Relaxed structures from a DFT study of Pt on Si's site in Si3N4 (P63/m)

They can include metastable forms and reference structures, such as a clean host or a free molecule. Learned potentials proposed many of the starting structures, and made any amorphous part.

A periodic cell (N96PtSi71, charge -3, atomic moments summing to 0.7 μB), relaxed in r2SCAN:
168
Lattice="0 13.1731 0 11.4083 6.5866 0 -3.8028 6.5866 -11.6244" pbc="T T T"
Pt 7.351 15.542 -11.368
N -2.14 8.619 -10.86
N 1.024 10.958 -10.892
N 3.803 10.973 -10.898
Si -2.225 11.635 -10.901
Si 5.386 11.685 -10.9
Si 2.406 11.994 -10.895
N -2.341 13.403 -10.888
N 5.147 13.389 -10.905
N 1.248 15.071 -10.869
Si -0.265 15.879 -10.881
N -2.78 17.608 -10.895
N 0.004 17.579 -10.899
N 4.786 17.629 -10.889
N 7.619 17.658 -10.926
Si 1.635 18.209 -10.935
Si -1.367 18.639 -10.899
Si 6.231 18.583 -10.905
N 1.44 19.951 -10.903
N 5.199 21.748 -10.891
Si 3.614 22.429 -10.897
Si 2.175 14.682 -9.456
N 3.747 15.362 -9.454
Si 4.017 17.073 -9.465
N -1.382 6.375 -9.42
Si -1.534 8.115 -9.417
N 0.074 8.77 -9.367
Si 0.213 10.484 -9.434
N -1.346 11.229 -9.432
N 6.227 11.222 -9.447
N 2.368 12.952 -9.448
Si -2.425 14.334 -9.436
Si 5.167 14.347 -9.418
N -1.061 15.398 -9.414
N 2.414 17.766 -9.443
N 6.188 19.563 -9.44
Si 1.418 20.893 -9.445
Si 6.02 21.273 -9.441
N 2.825 21.906 -9.447
N 7.603 21.968 -9.439
Si 7.813 23.687 -9.448
N 6.483 15.309 -9.266
Si -1.377 5.431 -7.984
N -2.395 8.575 -7.973
Si 3.602 9.247 -7.993
N 1.024 10.996 -7.978
N 3.793 10.957 -8
N 8.616 11.01 -7.99
Si -2.215 11.651 -7.995
Si 5.375 11.653 -7.993
Si 2.422 12.014 -7.993
N 5.122 13.344 -7.965
N -2.392 13.387 -7.978
N 1.353 15.126 -7.991
Si 7.387 15.825 -8.01
Si -0.219 15.851 -7.971
N 0.001 17.561 -7.971
N 4.8 17.61 -7.994
N 7.61 17.562 -7.964
Si 1.597 18.225 -7.996
Si 6.228 18.592 -8.004
N 1.437 19.951 -7.984
N 5.191 21.735 -7.982
Si 2.224 14.695 -6.553
N 3.815 15.372 -6.553
N -1.397 6.385 -6.534
Si 1.386 7.735 -6.539
Si -1.587 8.113 -6.533
N 2.794 8.747 -6.542
N 0.012 8.783 -6.512
Si 0.208 10.502 -6.533
Si 7.809 10.506 -6.543
N -1.369 11.222 -6.528
N 6.218 11.193 -6.547
N 2.388 12.967 -6.544
Si 5.204 14.332 -6.549
N 6.613 15.337 -6.496
N -1.014 15.353 -6.516
Si 4.018 17.089 -6.549
N 2.426 17.781 -6.533
N 6.201 19.553 -6.54
Si 8.995 20.92 -6.52
Si 6.022 21.274 -6.532
N 7.609 21.961 -6.529
N 0.002 4.388 -5.09
Si 1.592 5.061 -5.08
Si -1.372 5.435 -5.083
N 1.416 6.792 -5.083
N 5.179 8.55 -5.08
Si 3.594 9.26 -5.091
N 1.013 11.009 -5.082
N 3.79 10.974 -5.111
N 8.614 11.023 -5.103
Si 5.378 11.654 -5.096
Si 2.418 12.023 -5.093
N 5.219 13.375 -5.088
N 1.402 15.15 -5.108
N 8.999 15.166 -5.077
Si -0.19 15.835 -5.05
Si 7.407 15.851 -5.073
N 4.825 17.592 -5.093
N 7.612 17.573 -5.066
Si 9.199 18.262 -5.076
Si 6.229 18.609 -5.086
N 9.013 19.985 -5.062
N 6.186 11.168 -3.66
N 10.025 13 -3.656
N 3.832 15.363 -3.672
N 2.441 4.629 -3.633
N 6.2 6.385 -3.631
Si 1.377 7.746 -3.631
Si 6.02 8.115 -3.615
N 0.008 8.799 -3.625
N 2.76 8.788 -3.65
N 7.614 8.808 -3.605
Si 0.213 10.513 -3.625
Si 7.798 10.542 -3.646
N 2.407 12.967 -3.648
Si 5.204 14.318 -3.633
Si 2.23 14.7 -3.649
Si 9.829 14.71 -3.633
N -0.956 15.327 -3.612
N 6.608 15.341 -3.619
Si 4.016 17.078 -3.642
N 10.037 17.802 -3.625
Si 9.028 20.954 -3.592
N 8.523 11.185 -2.254
N -0.01 4.442 -2.224
Si 1.582 5.069 -2.172
Si 6.215 5.42 -2.185
N 1.427 6.809 -2.176
N 5.093 8.505 -2.198
Si 3.558 9.285 -2.189
N 1.022 11.016 -2.178
N 3.808 10.987 -2.193
Si 5.432 11.626 -2.158
Si 2.435 12.036 -2.182
Si 10.01 12.048 -2.194
N 5.248 13.36 -2.188
N 1.432 15.178 -2.227
N 9.001 15.169 -2.182
Si 7.409 15.844 -2.172
N 4.829 17.57 -2.198
N 7.603 17.56 -2.171
Si 9.191 18.246 -2.173
N 8.98 19.949 -2.171
Si -0.232 2.711 -2.016
N 9.62 9.225 -1.096
Si 8.015 10.332 -0.774
N 3.869 15.361 -0.792
Si 4.019 3.896 -0.736
N 2.46 4.642 -0.736
N 6.117 6.339 -0.725
Si 1.38 7.748 -0.716
Si 8.807 7.77 -0.744
Si 5.852 8.054 -0.71
N 7.377 8.712 -0.675
N 0.002 8.798 -0.722
N 2.749 8.81 -0.73
Si 0.214 10.515 -0.722
N 6.27 11.146 -0.738
N 2.409 12.978 -0.74
N 9.976 12.992 -0.734
Si 5.216 14.313 -0.736
Si 2.235 14.729 -0.736
Si 9.822 14.696 -0.724
N 6.625 15.329 -0.721
N 10.033 17.797 -0.722

A periodic cell (N96PtSi71, charge -1, atomic moments summing to 0.8 μB), relaxed in r2SCAN:
168
Lattice="0 13.1731 0 11.4083 6.5866 0 -3.8028 6.5866 -11.6244" pbc="T T T"
N 7.722 17.959 -11.156
N -2.397 8.65 -10.862
N 1.034 10.97 -10.901
N 3.788 10.957 -10.895
Si 5.378 11.635 -10.9
Si -2.094 11.772 -10.946
Si 2.417 12.007 -10.902
N 5.122 13.332 -10.911
N -2.246 13.492 -10.901
N 1.35 15.133 -10.9
Si -0.215 15.874 -10.898
N 4.998 17.447 -10.882
N -2.785 17.608 -10.895
N 0.012 17.588 -10.901
Si 1.613 18.242 -10.896
Si -1.379 18.635 -10.894
Si 6.25 18.723 -10.94
N 1.404 19.961 -10.891
N 5.188 21.764 -10.894
Si 3.583 22.421 -10.893
Pt 7.157 16.118 -10.721
Si 0.215 10.488 -9.451
N -1.343 11.24 -9.47
N 3.785 15.332 -9.452
N 2.478 17.792 -9.457
N -1.409 6.396 -9.436
Si -1.612 8.133 -9.438
N 0.005 8.776 -9.426
N 6.216 11.202 -9.431
N 2.367 12.95 -9.445
Si 5.116 14.206 -9.403
Si -2.395 14.367 -9.441
Si 2.19 14.676 -9.45
N -1.015 15.405 -9.43
Si 4.045 17.03 -9.436
N 6.149 19.579 -9.443
Si 1.371 20.906 -9.437
Si 6.02 21.306 -9.441
N 2.79 21.9 -9.444
N 7.614 21.973 -9.442
Si 7.813 23.695 -9.442
N 6.594 14.918 -9.197
N 7.583 17.505 -8.051
Si -1.375 5.442 -7.993
N -2.384 8.585 -7.953
Si 3.583 9.228 -7.99
N 3.778 10.933 -7.99
N 1.019 10.983 -7.992
Si -2.226 11.63 -8.033
Si 5.362 11.609 -7.966
Si 2.419 12.004 -7.987
N -2.413 13.368 -8.017
N 1.374 15.139 -7.993
Si 7.388 15.736 -7.964
Si -0.197 15.869 -7.989
N 4.834 17.546 -7.99
N 0.019 17.58 -7.993
Si 1.619 18.237 -7.997
Si 6.222 18.582 -8.013
N 1.418 19.956 -7.986
N 5.184 21.739 -7.986
N 8.625 24.179 -7.985
N 5.031 13.287 -7.917
N -1.388 11.193 -6.565
N -1.019 15.342 -6.559
N 6.198 19.535 -6.556
Si 8.991 20.898 -6.557
N -1.401 6.379 -6.533
Si 1.383 7.73 -6.531
Si -1.574 8.105 -6.523
N 2.791 8.735 -6.533
N 0.015 8.777 -6.52
Si 0.203 10.496 -6.546
Si 7.819 10.491 -6.535
N 6.228 11.18 -6.522
N 2.364 12.954 -6.533
Si 5.165 14.294 -6.521
Si 2.208 14.681 -6.54
N 6.588 15.292 -6.484
N 3.798 15.355 -6.533
Si 4.017 17.065 -6.537
N 2.44 17.788 -6.539
Si 6.021 21.265 -6.543
N 7.612 21.945 -6.547
N 0.002 4.383 -5.097
Si 1.595 5.058 -5.084
Si -1.377 5.427 -5.087
N 1.411 6.784 -5.078
N 5.182 8.546 -5.093
Si 3.596 9.251 -5.089
N 1.011 10.996 -5.09
N 3.798 10.968 -5.084
N 8.627 10.992 -5.084
Si 5.392 11.641 -5.07
Si 2.414 12.013 -5.079
N 5.196 13.358 -5.057
N 1.381 15.144 -5.091
N 8.992 15.147 -5.077
Si -0.209 15.836 -5.106
Si 7.397 15.825 -5.066
N 7.602 17.547 -5.099
N 4.823 17.571 -5.091
Si 9.194 18.229 -5.107
Si 6.222 18.591 -5.096
N 9.008 19.951 -5.109
N -1.011 15.322 -3.679
N 2.434 4.622 -3.632
N 6.181 6.37 -3.646
Si 1.383 7.741 -3.629
Si 6.015 8.096 -3.638
N 0.007 8.785 -3.627
N 2.785 8.767 -3.635
N 7.605 8.77 -3.643
Si 0.212 10.503 -3.633
Si 7.821 10.482 -3.634
N 6.238 11.193 -3.622
N 2.39 12.973 -3.633
N 9.988 12.972 -3.64
Si 5.183 14.318 -3.619
Si 2.21 14.7 -3.628
Si 9.822 14.699 -3.631
N 6.59 15.327 -3.617
N 3.807 15.362 -3.635
Si 4.014 17.078 -3.636
N 10.033 17.785 -3.65
Si 8.99 20.9 -3.648
Si -0.229 2.661 -2.198
N -0.01 4.395 -2.219
Si 1.586 5.069 -2.173
Si 6.225 5.423 -2.191
N 1.404 6.805 -2.169
N 5.171 8.554 -2.189
Si 3.601 9.288 -2.193
N 1.023 11.012 -2.181
N 3.822 11.001 -2.173
N 8.632 10.981 -2.189
Si 5.426 11.655 -2.16
Si 2.427 12.04 -2.17
Si 10.019 12.024 -2.19
N 5.218 13.372 -2.166
N 1.385 15.178 -2.191
N 8.987 15.193 -2.196
Si 7.383 15.84 -2.172
N 7.594 17.548 -2.18
N 4.848 17.552 -2.198
Si 9.182 18.219 -2.198
N 8.931 19.918 -2.225
N 10.302 8.645 -0.921
N 2.509 4.671 -0.761
Si 8.953 7.69 -0.753
N 9.859 13.028 -0.773
Si 4.04 3.896 -0.741
N 6.162 6.366 -0.734
Si 1.402 7.791 -0.737
Si 5.986 8.09 -0.728
N 7.571 8.749 -0.72
N 0.002 8.804 -0.728
N 2.788 8.824 -0.745
Si 7.865 10.436 -0.737
Si 0.211 10.523 -0.726
N 6.292 11.209 -0.703
N 2.378 12.994 -0.721
Si 5.168 14.323 -0.718
Si 2.16 14.738 -0.699
Si 9.806 14.745 -0.742
N 6.587 15.326 -0.719
N 3.794 15.362 -0.731
N 10.026 17.792 -0.735

A periodic cell (N96PtSi71, charge +1, atomic moments summing to 0.8 μB), relaxed in r2SCAN:
168
Lattice="0 13.1731 0 11.4083 6.5866 0 -3.8028 6.5866 -11.6244" pbc="T T T"
N -2.399 8.669 -10.896
N 1.027 10.984 -10.901
N 3.792 10.957 -10.898
Si 5.384 11.619 -10.898
Si -2.043 11.778 -10.911
Si 2.423 12.008 -10.902
N 5.135 13.33 -10.9
N -2.301 13.466 -10.904
N 1.353 15.134 -10.903
Si -0.216 15.87 -10.902
Pt 7.18 16.101 -10.879
N 5.01 17.424 -10.898
N -2.778 17.6 -10.9
N 0.014 17.583 -10.901
N 7.695 17.889 -10.944
Si 1.61 18.245 -10.897
Si -1.376 18.625 -10.9
Si 6.188 18.748 -10.906
N 1.405 19.963 -10.895
N 5.183 21.749 -10.896
Si 3.582 22.421 -10.895
Si 2.179 14.675 -9.451
N 3.777 15.34 -9.459
N 2.483 17.802 -9.462
N -1.423 6.4 -9.448
Si -1.606 8.127 -9.431
N 2.783 8.743 -9.443
N -0.004 8.779 -9.443
Si 0.231 10.489 -9.443
N -1.336 11.238 -9.448
N 6.227 11.197 -9.439
N 2.381 12.955 -9.447
Si 5.094 14.23 -9.421
Si -2.405 14.368 -9.435
N -1.016 15.387 -9.438
Si 4.035 17.033 -9.425
N 6.14 19.586 -9.427
Si 1.376 20.907 -9.442
Si 6.014 21.325 -9.433
N 7.611 21.971 -9.445
Si 7.823 23.691 -9.446
N 6.567 15.081 -9.289
N 7.592 17.524 -8.056
Si -1.374 5.441 -7.995
N -2.403 8.572 -7.966
Si 3.583 9.246 -7.989
N 1.026 10.982 -7.99
N 3.793 10.955 -7.994
Si -2.215 11.646 -8.008
Si 5.385 11.615 -7.976
Si 2.422 12.007 -7.99
N 5.126 13.325 -7.95
N -2.41 13.373 -8.01
N 1.371 15.14 -7.996
Si -0.202 15.866 -7.991
N 4.838 17.546 -7.99
N 0.019 17.579 -8.002
Si 1.617 18.243 -7.999
Si 6.219 18.59 -7.991
N 1.415 19.961 -7.992
N 5.181 21.746 -7.982
N 8.632 24.176 -7.991
Si 7.402 15.784 -7.947
N -1.382 11.193 -6.556
N -1.019 15.346 -6.554
Si 8.989 20.906 -6.551
N -1.401 6.376 -6.535
Si 1.386 7.734 -6.535
Si -1.574 8.1 -6.523
N 2.789 8.746 -6.536
N 0.01 8.777 -6.533
Si 0.21 10.494 -6.54
Si 7.823 10.492 -6.54
N 6.235 11.188 -6.529
N 2.385 12.957 -6.541
Si 5.17 14.304 -6.52
Si 2.209 14.68 -6.546
N 6.588 15.309 -6.504
N 3.801 15.356 -6.541
Si 4.014 17.068 -6.534
N 2.438 17.788 -6.542
N 6.198 19.54 -6.547
Si 6.019 21.272 -6.538
N 7.611 21.948 -6.546
N 0.004 4.381 -5.081
Si 1.596 5.061 -5.088
Si -1.377 5.423 -5.088
N 1.413 6.785 -5.084
N 5.18 8.546 -5.089
Si 3.596 9.252 -5.089
N 1.017 10.996 -5.09
N 3.805 10.968 -5.085
N 8.631 10.988 -5.087
Si 5.398 11.641 -5.076
Si 2.423 12.01 -5.086
N 5.206 13.362 -5.068
N 1.38 15.14 -5.097
N 8.988 15.136 -5.079
Si -0.206 15.837 -5.105
Si 7.4 15.83 -5.067
N 7.604 17.549 -5.101
N 4.822 17.575 -5.089
Si 9.197 18.228 -5.099
Si 6.224 18.593 -5.089
N 9.012 19.951 -5.106
Si 2.225 14.689 -3.651
N -1.015 15.319 -3.663
Si 8.979 20.897 -3.653
N 2.428 4.614 -3.631
N 6.191 6.37 -3.639
Si 1.385 7.74 -3.636
Si 6.013 8.094 -3.638
N 0.005 8.779 -3.629
N 2.786 8.763 -3.635
N 7.605 8.769 -3.639
Si 0.216 10.497 -3.636
Si 7.821 10.481 -3.642
N 6.244 11.198 -3.624
N 2.398 12.967 -3.638
N 9.999 12.959 -3.632
Si 5.187 14.318 -3.626
Si 9.823 14.691 -3.631
N 6.591 15.331 -3.623
N 3.812 15.363 -3.638
Si 4.015 17.078 -3.637
N 10.035 17.779 -3.645
Si -0.197 2.634 -2.222
Si 1.594 5.069 -2.181
Si 6.226 5.421 -2.188
N 1.398 6.795 -2.175
N 5.174 8.553 -2.188
Si 3.6 9.28 -2.193
N 1.026 11.007 -2.184
N 3.823 10.993 -2.17
N 8.645 10.961 -2.185
Si 5.421 11.657 -2.17
Si 2.429 12.03 -2.179
Si 10.023 12.011 -2.189
N 5.218 13.374 -2.171
N 1.399 15.164 -2.205
N 8.984 15.168 -2.189
Si 7.387 15.837 -2.175
N 7.597 17.547 -2.18
N 4.834 17.565 -2.191
Si 9.189 18.206 -2.195
N 8.95 19.921 -2.217
N -0.006 4.369 -2.142
N 10.371 8.532 -0.867
N 9.925 13.007 -0.755
Si 4.038 3.902 -0.737
N 2.476 4.656 -0.743
N 6.183 6.369 -0.733
Si 8.904 7.652 -0.745
Si 1.397 7.786 -0.748
Si 5.982 8.089 -0.731
N 0.003 8.8 -0.729
N 2.789 8.804 -0.743
N 7.581 8.754 -0.72
Si 7.841 10.446 -0.75
Si 0.218 10.519 -0.729
N 6.289 11.216 -0.707
N 2.38 12.988 -0.726
Si 5.179 14.321 -0.723
Si 2.196 14.716 -0.739
Si 9.813 14.743 -0.739
N 6.585 15.332 -0.722
N 3.799 15.366 -0.73
N 10.03 17.785 -0.733

A periodic cell (N96PtSi71, charge -2), relaxed in r2SCAN:
168
Lattice="0 13.1731 0 11.4083 6.5866 0 -3.8028 6.5866 -11.6244" pbc="T T T"
N 7.681 17.695 -10.956
N -2.134 8.719 -10.943
N 1.041 10.97 -10.903
N 3.807 10.961 -10.894
Si -2.153 11.671 -10.913
Si 5.389 11.665 -10.897
Si 2.427 12.002 -10.907
N -2.329 13.414 -10.907
N 5.132 13.368 -10.898
N 1.296 15.107 -10.92
Si -0.246 15.878 -10.915
N -2.787 17.608 -10.898
N -0.011 17.588 -10.907
N 4.813 17.6 -10.898
Si 1.593 18.239 -10.906
Si -1.387 18.645 -10.906
Si 6.246 18.595 -10.903
N 1.42 19.964 -10.901
N 5.206 21.736 -10.893
Si 3.619 22.419 -10.893
Pt 7.386 15.776 -10.433
Si -1.548 8.164 -9.453
N 2.371 12.95 -9.45
Si -2.41 14.34 -9.454
Si 2.113 14.672 -9.463
N 3.662 15.365 -9.481
Si 4.005 17.064 -9.456
N 2.416 17.787 -9.452
N -1.416 6.408 -9.445
N 0.071 8.786 -9.387
Si 0.233 10.496 -9.44
N -1.328 11.239 -9.437
N 6.227 11.204 -9.441
Si 4.971 14.251 -9.403
N -1.035 15.393 -9.448
N 6.188 19.558 -9.441
Si 1.41 20.903 -9.439
Si 6.031 21.274 -9.44
N 2.826 21.894 -9.448
N 7.615 21.965 -9.444
Si 7.816 23.685 -9.445
N 6.171 15.315 -9.021
Si -1.384 5.454 -7.997
N -2.37 8.562 -7.955
Si 3.602 9.228 -7.992
N 3.79 10.935 -7.997
N 1.036 10.991 -7.981
Si 5.373 11.612 -7.98
Si -2.208 11.66 -8
Si 2.432 12.006 -7.989
N -2.379 13.391 -8.003
N 1.335 15.123 -7.989
Si 7.428 15.848 -8.022
Si -0.225 15.869 -7.995
N -0.003 17.581 -7.996
N 4.796 17.611 -8.004
Si 1.598 18.232 -7.994
Si 6.222 18.603 -7.992
N 1.43 19.953 -7.985
N 5.197 21.732 -7.987
N 8.623 24.184 -7.99
N 5.071 13.291 -7.945
N 7.609 17.591 -7.929
Si 5.23 14.332 -6.557
Si 2.232 14.691 -6.559
N -1.026 15.363 -6.552
N 3.828 15.365 -6.571
Si 4.025 17.081 -6.553
N -1.392 6.376 -6.527
Si 1.395 7.732 -6.535
Si -1.565 8.102 -6.516
N 2.804 8.738 -6.536
N 0.027 8.779 -6.51
Si 0.218 10.497 -6.538
Si 7.824 10.5 -6.536
N -1.36 11.212 -6.541
N 6.233 11.188 -6.534
N 2.388 12.963 -6.543
N 6.655 15.312 -6.483
N 2.431 17.773 -6.541
N 6.194 19.557 -6.535
Si 8.995 20.913 -6.545
Si 6.027 21.276 -6.535
N 7.616 21.957 -6.539
N 0.012 4.384 -5.095
Si 1.603 5.054 -5.086
Si -1.367 5.424 -5.08
N 1.424 6.781 -5.085
N 5.189 8.561 -5.086
Si 3.605 9.26 -5.09
N 1.028 10.996 -5.085
N 3.808 10.977 -5.098
N 8.628 11.004 -5.085
Si 5.4 11.657 -5.085
Si 2.427 12.02 -5.091
N 5.227 13.376 -5.087
N 1.398 15.145 -5.112
N 9.021 15.15 -5.059
Si -0.194 15.838 -5.106
Si 7.426 15.833 -5.061
N 4.833 17.581 -5.1
N 7.619 17.559 -5.061
Si 9.205 18.245 -5.091
Si 6.237 18.598 -5.091
N 9.017 19.968 -5.096
Si 2.224 14.701 -3.651
N -0.988 15.33 -3.682
N 3.825 15.363 -3.664
N 2.45 4.616 -3.639
N 6.198 6.379 -3.641
Si 1.395 7.735 -3.634
Si 6.025 8.103 -3.633
N 0.023 8.783 -3.621
N 2.789 8.766 -3.644
N 7.615 8.782 -3.635
Si 0.218 10.501 -3.633
Si 7.824 10.497 -3.629
N 6.232 11.188 -3.638
N 2.402 12.97 -3.644
N 10.016 12.961 -3.629
Si 5.206 14.323 -3.639
Si 9.845 14.685 -3.619
N 6.615 15.33 -3.612
Si 4.032 17.079 -3.645
N 10.045 17.791 -3.638
Si 9.01 20.917 -3.629
Si -0.222 2.65 -2.169
N 0.016 4.385 -2.211
Si 1.602 5.058 -2.18
Si 6.243 5.426 -2.19
N 1.421 6.794 -2.183
N 5.163 8.545 -2.192
Si 3.592 9.273 -2.194
N 1.02 11.007 -2.182
N 3.81 10.985 -2.197
N 8.614 11.02 -2.184
Si 5.408 11.645 -2.181
Si 2.426 12.027 -2.186
Si 10.045 12.004 -2.172
N 5.24 13.366 -2.189
N 9.008 15.148 -2.175
N 1.407 15.167 -2.211
Si 7.417 15.832 -2.169
N 7.612 17.542 -2.17
N 4.853 17.573 -2.203
Si 9.191 18.238 -2.189
N 8.934 19.929 -2.211
N 10.268 8.738 -0.916
N 2.497 4.66 -0.752
Si 8.974 7.753 -0.755
N 2.763 8.805 -0.752
Si 2.263 14.731 -0.765
N 3.881 15.363 -0.807
Si 4.045 3.903 -0.747
N 6.176 6.366 -0.732
Si 1.39 7.751 -0.736
Si 5.983 8.093 -0.729
N 0.01 8.794 -0.725
N 7.555 8.77 -0.721
Si 0.211 10.514 -0.726
Si 7.833 10.472 -0.727
N 6.231 11.187 -0.728
N 2.402 12.984 -0.748
N 9.996 12.974 -0.731
Si 5.225 14.316 -0.738
Si 9.834 14.69 -0.723
N 6.634 15.317 -0.717
N 10.035 17.807 -0.728

A periodic cell (N48PtSi35, charge +2), relaxed in HSE06:
84
Lattice="3.8028 -6.5866 5.8122 -7.6055 0 5.8122 -3.8028 -6.5866 -5.8122" pbc="T T T"
N -2.758 -8.795 -2.18
N -6.232 -6.41 -2.15
N -2.407 -4.576 -2.156
Si -3.997 -3.941 -2.097
N -1.03 -11.166 -0.875
Si -3.574 -9.309 -0.751
N -5.123 -8.545 -0.704
N -9.039 -6.779 -0.722
N -1.472 -6.761 -0.742
Si -6.244 -5.449 -0.704
Si -1.582 -5.02 -0.709
N -4.834 -4.437 -0.687
N -1.378 -1.977 -0.732
Pt -0.423 -10.318 0.731
N -2.599 -8.949 0.729
N -7.596 -8.774 0.735
N 0.03 -8.562 0.708
Si -6.002 -8.109 0.729
Si -8.985 -7.735 0.725
Si -1.463 -7.605 0.725
N -6.213 -6.392 0.74
N -2.428 -4.597 0.74
N -3.806 -2.211 0.718
Si -2.212 -1.553 0.73
Si -4.026 -3.92 0.754
Si -2.519 -12.104 2.198
Si -5.414 -11.672 2.154
N -3.822 -11.001 2.167
Si -3.579 -9.309 2.203
N -5.129 -8.542 2.168
N -9.042 -6.778 2.178
N -1.473 -6.768 2.198
Si -6.235 -5.438 2.182
Si 1.372 -5.415 2.179
Si -9.206 -5.055 2.213
Si -1.601 -5.025 2.196
N -7.619 -4.394 2.175
N -4.837 -4.415 2.193
N -0.002 -4.387 2.185
Si -7.369 -2.684 2.187
Si 0.22 -2.672 2.172
N -1.366 -1.973 2.187
N -1.023 -11.194 2.328
N -6.215 -11.184 3.604
Si -7.786 -10.504 3.553
N -2.76 -8.81 3.633
N -0.014 -8.81 3.576
Si -5.994 -8.099 3.622
Si 1.591 -8.136 3.626
Si -1.389 -7.752 3.638
Si -8.993 -7.736 3.621
N -6.216 -6.385 3.634
N 1.359 -6.412 3.605
N -2.437 -4.595 3.64
Si -4.025 -3.902 3.632
N -6.573 -2.179 3.634
N -3.795 -2.192 3.646
Si -2.194 -1.547 3.648
Si -5.178 -1.152 3.637
N -7.6 -8.783 3.661
Si -5.409 -11.65 5.052
N -3.821 -10.987 5.095
Si -3.57 -9.281 5.09
N -5.144 -8.541 5.071
N -1.411 -6.804 5.081
Si 1.283 -5.511 5.071
Si -6.222 -5.41 5.066
Si -1.626 -5.08 5.082
N -7.597 -4.381 5.093
N -4.827 -4.401 5.075
N -0.027 -4.415 5.091
Si -7.385 -2.663 5.085
N -6.248 -11.133 6.538
N -2.778 -8.774 6.54
Si -5.856 -8.022 6.531
Si -1.376 -7.752 6.539
N -6.176 -6.35 6.529
N 1.368 -6.413 6.537
N -2.446 -4.623 6.529
Si -4.02 -3.901 6.514
N -6.579 -2.174 6.538
N -5.153 -8.548 7.991
N -1.401 -6.8 7.988
N -4.827 -4.412 7.961

A periodic cell (N48PtSi35, charge +1, net moment 1 μB), relaxed in HSE06:
84
Lattice="3.8028 -6.5866 5.8122 -7.6055 0 5.8122 -3.8028 -6.5866 -5.8122" pbc="T T T"
N -2.755 -8.783 -2.181
N -2.407 -4.56 -2.165
N -6.274 -6.43 -2.133
Si -4.023 -3.972 -2.136
N -1.04 -11.196 -0.853
N -1.482 -6.743 -0.752
Si -3.556 -9.312 -0.747
N -5.113 -8.547 -0.699
N -9.042 -6.766 -0.719
Si -6.253 -5.452 -0.707
Si -1.585 -5.007 -0.723
N -4.831 -4.453 -0.694
N -1.383 -1.976 -0.737
N -2.569 -8.938 0.728
N -7.594 -8.765 0.734
N 0.086 -8.479 0.668
Si -5.996 -8.105 0.733
Si -8.984 -7.72 0.726
Si -1.412 -7.594 0.716
N -6.213 -6.389 0.746
N -2.422 -4.587 0.737
Si -4.028 -3.927 0.743
N -3.812 -2.218 0.714
Si -2.219 -1.557 0.728
Pt -0.444 -10.245 0.751
Si -2.51 -12.118 2.205
Si -5.414 -11.662 2.167
N -3.819 -11.003 2.166
Si -3.562 -9.313 2.198
N -5.118 -8.539 2.168
N -9.039 -6.763 2.175
N -1.473 -6.759 2.196
Si -6.238 -5.432 2.186
Si 1.385 -5.406 2.187
Si -9.22 -5.028 2.187
Si -1.596 -5.02 2.194
N -7.614 -4.386 2.183
N -4.83 -4.419 2.191
N 0.002 -4.379 2.186
Si -7.369 -2.677 2.187
Si 0.221 -2.665 2.174
N -1.369 -1.972 2.189
N -1.035 -11.263 2.322
N -6.216 -11.17 3.613
Si -7.803 -10.506 3.6
N -2.752 -8.809 3.629
N -0.023 -8.828 3.566
Si -5.989 -8.095 3.625
Si 1.58 -8.141 3.614
Si -1.383 -7.752 3.63
Si -8.986 -7.722 3.617
N -6.21 -6.377 3.639
N 1.332 -6.422 3.597
N -2.432 -4.59 3.641
Si -4.021 -3.898 3.63
N -6.57 -2.171 3.637
N -3.796 -2.192 3.643
Si -5.174 -1.14 3.642
N -7.597 -8.775 3.657
Si -2.196 -1.548 3.656
Si -5.423 -11.624 5.08
N -3.816 -10.981 5.093
Si -3.563 -9.278 5.088
N -5.119 -8.513 5.065
N -1.418 -6.804 5.078
Si 1.301 -5.519 5.072
Si -6.211 -5.393 5.07
Si -1.619 -5.076 5.086
N -7.596 -4.371 5.092
N -4.82 -4.38 5.075
N -0.02 -4.417 5.093
Si -7.387 -2.654 5.085
N -6.229 -11.079 6.54
N -2.771 -8.774 6.54
Si -5.846 -7.989 6.522
Si -1.375 -7.748 6.539
N 1.336 -6.431 6.538
N -6.12 -6.306 6.531
N -2.445 -4.62 6.533
Si -4.019 -3.894 6.527
N -6.58 -2.163 6.539
N -5.14 -8.526 7.987
N -1.412 -6.795 7.989
N -4.822 -4.392 7.981
